Relaxed structures: ScCoTiSi2

Biaxial strain was applied to ScCoTiSi2 in the (100) plane. Positive strain is tensile. Indices refer to the conventional cell of the ordered crystal (C2/m). The atoms and the rest of the lattice relaxed, so that the only stress is the imposed one.

ScCoTiSi2 (C2/m), relaxed in PBEsol (VASP):
{"group": "C2/m", "cell": {"a": 9.46, "b": 3.866, "c": 9.125, "beta": 119.36}, "sites": [["Co", "4i", 0.2214, 0.5, 0.8725], ["Sc", "4i", 0.0064, 0, 0.1779], ["Si", "4i", 0.0221, 0.5, 0.3811], ["Si", "4i", 0.1494, 0.5, 0.077], ["Ti", "4i", 0.1764, 0, 0.5973]]}

ScCoTiSi2 (C2/m), +1% biaxial strain in the (100) plane, relaxed in r2SCAN (VASP):
{"group": "C2/m", "cell": {"a": 9.503, "b": 3.927, "c": 9.279, "beta": 119.97}, "sites": [["Co", "4i", 0.2226, 0.5, 0.8751], ["Sc", "4i", 0.0073, 0, 0.1787], ["Si", "4i", 0.0209, 0.5, 0.3811], ["Si", "4i", 0.1502, 0.5, 0.0764], ["Ti", "4i", 0.1753, 0, 0.5966]]}

ScCoTiSi2 (C2/m), +1% biaxial strain in the (100) plane, relaxed in PBEsol (VASP):
{"group": "C2/m", "cell": {"a": 9.437, "b": 3.905, "c": 9.216, "beta": 119.83}, "sites": [["Co", "4i", 0.2218, 0.5, 0.8736], ["Sc", "4i", 0.0076, 0, 0.1789], ["Si", "4i", 0.0223, 0.5, 0.3812], ["Si", "4i", 0.1501, 0.5, 0.0768], ["Ti", "4i", 0.1754, 0, 0.5969]]}

ScCoTiSi2 (C2/m), +2% biaxial strain in the (100) plane, relaxed in r2SCAN (VASP):
{"group": "C2/m", "cell": {"a": 9.485, "b": 3.966, "c": 9.369, "beta": 120.4}, "sites": [["Co", "4i", 0.1532, 0, 0.8761], ["Sc", "4i", 0.1712, 0, 0.1796], ["Si", "4i", 0.0746, 0.5, 0.9238], ["Si", "4i", 0.1399, 0, 0.6187], ["Ti", "4i", 0.0782, 0.5, 0.4038]]}

ScCoTiSi2 (C2/m), +2% biaxial strain in the (100) plane, relaxed in PBEsol (VASP):
{"group": "C2/m", "cell": {"a": 9.417, "b": 3.944, "c": 9.307, "beta": 120.3}, "sites": [["Co", "4i", 0.2221, 0.5, 0.8746], ["Sc", "4i", 0.0089, 0, 0.18], ["Si", "4i", 0.0225, 0.5, 0.3815], ["Si", "4i", 0.1509, 0.5, 0.0766], ["Ti", "4i", 0.1744, 0, 0.5966]]}

ScCoTiSi2 (C2/m), +3% biaxial strain in the (100) plane, relaxed in r2SCAN (VASP):
{"group": "C2/m", "cell": {"a": 9.47, "b": 4.005, "c": 9.343, "beta": 119.61}, "sites": [["Co", "4i", 0.1538, 0, 0.8769], ["Sc", "4i", 0.1709, 0, 0.1804], ["Si", "4i", 0.0755, 0.5, 0.924], ["Si", "4i", 0.14, 0, 0.6185], ["Ti", "4i", 0.0777, 0.5, 0.4042]]}

ScCoTiSi2 (C2/m), +3% biaxial strain in the (100) plane, relaxed in PBEsol (VASP):
{"group": "C2/m", "cell": {"a": 9.398, "b": 3.982, "c": 9.288, "beta": 119.61}, "sites": [["Co", "4i", 0.1531, 0, 0.8755], ["Sc", "4i", 0.1707, 0, 0.181], ["Si", "4i", 0.0753, 0.5, 0.9236], ["Si", "4i", 0.141, 0, 0.6183], ["Ti", "4i", 0.0774, 0.5, 0.4038]]}

ScCoTiSi2 (C2/m), +3% biaxial strain in the (100) plane, other dimensions held, relaxed in r2SCAN (VASP):
{"group": "C2/m", "cell": {"a": 9.594, "b": 4.005, "c": 9.463, "beta": 120.24}, "sites": [["Co", "4i", 0.2231, 0.5, 0.8765], ["Sc", "4i", 0.0069, 0, 0.1782], ["Si", "4i", 0.0204, 0.5, 0.3808], ["Si", "4i", 0.1513, 0.5, 0.0762], ["Ti", "4i", 0.1734, 0, 0.596]]}

ScCoTiSi2 (C2/m), +3% biaxial strain in the (100) plane, other dimensions held, relaxed in PBEsol (VASP):
{"group": "C2/m", "cell": {"a": 9.529, "b": 3.982, "c": 9.399, "beta": 120.09}, "sites": [["Co", "4i", 0.2223, 0.5, 0.8748], ["Sc", "4i", 0.0073, 0, 0.1786], ["Si", "4i", 0.0215, 0.5, 0.3808], ["Si", "4i", 0.1513, 0.5, 0.0766], ["Ti", "4i", 0.1737, 0, 0.5964]]}
